Relaxed structures: AgSn5

One point defect at a time was put into AgSn5: Sn-on-Ag antisite; Sn vacancy (site 2 of 3); Ag-on-Sn antisite (site 2 of 3). The perfect cell has 24 atoms. Its lattice was held, and the atoms relaxed.

AgSn5 (Fmmm), relaxed in PBEsol:
{"group": "Fmmm", "cell": {"a": 9.408, "b": 9.409, "c": 14.033}, "sites": [["Ag", "8f", 0.25, 0.25, 0.25], ["Sn", "8e", 0.25, 0.25, 0], ["Sn", "16m", 0, 0.1608, 0.1433], ["Sn", "16n", 0.1618, 0, 0.3574]]}

AgSn5 (Fmmm), relaxed in r2SCAN:
{"group": "Fmmm", "cell": {"a": 9.461, "b": 9.462, "c": 14.293}, "sites": [["Ag", "8f", 0.25, 0.25, 0.25], ["Sn", "8e", 0.25, 0.25, 0], ["Sn", "16m", 0, 0.1609, 0.143], ["Sn", "16n", 0.162, 0, 0.3578]]}

A neutral Sn-on-Ag antisite in AgSn5 (Fmmm), 24-atom cell, relaxed in PBEsol:
{"group": "C222", "cell": {"a": 9.408, "b": 14.033, "c": 9.409}, "sites": [["Ag", "2a", 0, 0, 0], ["Ag", "2b", 0, 0.5, 0], ["Ag", "2d", 0, 0, 0.5], ["Sn", "2c", 0, 0.5, 0.5], ["Sn", "4g", 0, 0.2315, 0], ["Sn", "4h", 0, 0.2474, 0.5], ["Sn", "8l", 0.0785, 0.3741, 0.2368], ["Sn", "8l", 0.1065, 0.0981, 0.2543], ["Sn", "8l", 0.2406, 0.1171, 0.5969], ["Sn", "8l", 0.2434, 0.3915, 0.9124]]}

A neutral Sn-on-Ag antisite in AgSn5 (Fmmm), 24-atom cell, relaxed in r2SCAN:
{"group": "C222", "cell": {"a": 9.461, "b": 14.293, "c": 9.462}, "sites": [["Ag", "2a", 0, 0, 0], ["Ag", "2b", 0, 0.5, 0], ["Ag", "2d", 0, 0, 0.5], ["Sn", "2c", 0, 0.5, 0.5], ["Sn", "4g", 0, 0.2156, 0], ["Sn", "4h", 0, 0.2389, 0.5], ["Sn", "8l", 0.0672, 0.3571, 0.2353], ["Sn", "8l", 0.1309, 0.0819, 0.2541], ["Sn", "8l", 0.2383, 0.3937, 0.906], ["Sn", "8l", 0.2458, 0.1174, 0.593]]}

A neutral Sn vacancy (site 2 of 3) in AgSn5 (Fmmm), 24-atom cell, relaxed in PBEsol:
23
Lattice="-3.3262 3.3262 -7.0166 -3.3262 3.3262 7.0166 6.6532 6.6532 0" pbc="T T T"
Sn 0.993 8.874 -5.057
Sn -1.068 4.424 -4.978
Ag 3.232 9.863 -3.574
Ag 0.02 6.646 -3.493
Sn -1.068 2.258 -2.15
Sn -2.28 5.547 -2.147
Sn -1.067 8.911 -2.112
Sn 1.071 11.05 -1.967
Sn 2.258 7.726 -1.885
Sn 1.101 4.427 -1.826
Sn -0.005 0.143 0.041
Sn -3.183 3.322 0.041
Sn -0.074 6.734 0.006
Sn -3.245 9.905 0.006
Sn 1.065 11.044 1.848
Sn -2.229 5.584 2.038
Sn 2.222 7.645 1.959
Sn -1.047 8.932 2.092
Sn -0.917 2.409 2.211
Ag 3.211 9.885 3.442
Ag -0.007 6.672 3.524
Sn -1.105 4.373 4.87
Sn 1.073 8.91 5.132

A neutral Ag-on-Sn antisite (site 2 of 3) in AgSn5 (Fmmm), 24-atom cell, relaxed in PBEsol:
24
Lattice="-3.3262 3.3262 -7.0166 -3.3262 3.3262 7.0166 6.6532 6.6532 0" pbc="T T T"
Sn -1.122 4.383 -5.078
Sn 1.14 9.005 -4.97
Ag 0.128 6.67 -3.717
Ag -3.269 3.332 -3.39
Sn 1.051 4.377 -2.32
Sn -2.118 5.689 -2.06
Sn 2.178 7.67 -1.967
Sn -1.096 8.883 -2.004
Sn 1.069 11.048 -1.976
Sn -1.056 2.27 -1.864
Sn 6.609 6.616 -0.004
Sn 3.29 9.935 -0.004
Sn 2.844 3.598 0.211
Sn 0.272 6.17 0.211
Sn -1.109 8.869 1.365
Sn -2.269 5.531 1.939
Sn 2.353 7.793 2.046
Sn 0.998 10.976 2.135
Sn -0.984 2.342 2.163
Ag 1.002 4.328 2.352
Ag 0.018 6.78 3.3
Ag -3.32 3.384 3.627
Sn -0.963 4.534 4.957
Sn 1.018 8.83 5.049
